Trigonal Sr2TlInCl6 from first principles

This crystal was modelled from Sr2TlInBr6 (R3) by replacing Br by Cl.

How was it computed?
r2SCAN: meta-GGA DFT (our DFT code), gave the structure
G0W0@PBE: many-body GW (VASP), at the r2SCAN geometry
PBEsol: plane-wave DFT (our DFT code), relaxed for itself

Computing times, on virtual CPUs of a shared AMD EPYC server
Method | k-points | One run
r2SCAN (our DFT code) | 4×4×4 | 55 s on 1 CPU
PBEsol (our DFT code) | 4×4×4 | 30 s on 1 CPU
r2SCAN (our DFT code, second run) | 4×4×4 | 31 s on 1 CPU
DSH (VASP) | 2×2×2 | not given
HSE06 (our DFT code) | 2×2×2 | 31 s on 1 CPU
G0W0@PBE (VASP) | 2×2×2 | not given
evGW0@r2SCAN (VASP) | 2×2×2 | not given
G0W0+BSE (VASP) | 3×3×3 | not given
One run is the wall time to compute the 10-atom cell from scratch, at fixed geometry with those k-points, plus any analysis of its bands, orbitals and charges, which differs between methods. One run of DSH (VASP) leaves out the run for its permittivity. The time of a method with +BSE in its name includes its semilocal bands and screening, but not the run whose gap it borrows.

The G0W0@PBE gap is rough, as its basis and k-mesh aren't fully converged. Spin-orbit coupling is left out of the properties listed below, though the crystal holds Tl.

Where are the atoms?
data_Sr2TlInCl6
_symmetry_space_group_name_H-M 'R3'
_symmetry_Int_Tables_number 146
_cell_length_a 7.802
_cell_length_b 7.802
_cell_length_c 19.253
_cell_angle_alpha 90
_cell_angle_beta 90
_cell_angle_gamma 120
loop_
_atom_site_label
_atom_site_fract_x
_atom_site_fract_y
_atom_site_fract_z
Cl1 0.3105 0.2523 0.1163
Cl2 0.0813 0.3614 0.2805
Sr1 0 0 0.2123
Sr2 0 0 0.7127
In1 0 0 0.4967
Tl1 0 0 0.9942

What does the calculation predict?
Band gap (eV): r2SCAN gives 4.14, G0W0@PBE gives 5.72, PBEsol gives 3.68
Formation energy (eV/atom): r2SCAN gives −2.105, PBEsol gives −1.861
Volume per atom (Å³): r2SCAN gives 33.83, PBEsol gives 32.68
Mean static permittivity: r2SCAN gives 13.7, PBEsol gives 11.4
Bulk modulus (GPa): PBEsol gives 21

In r2SCAN the gap is nearly direct; the valence edge is mainly In s and Cl p; the conduction edge is mainly In p and Tl p. The self-consistent evGW0@r2SCAN in the program VASP gives a band gap of 6.16 eV. Excitons were added by the Bethe-Salpeter equation (G0W0+BSE, in VASP), on PBEsol bands moved rigidly to the gap of G0W0@PBE. The equation's k-mesh and limited bands can put its refractive index 5% off, or 10% near the absorption edge. Too narrow a borrowed gap puts the excitons too low by as much, and an index too high. In G0W0+BSE, the mean refractive index at 589 nm is 1.92.

What is known of its stability?
At 0 K, r2SCAN finds no imaginary vibration at the zone centre.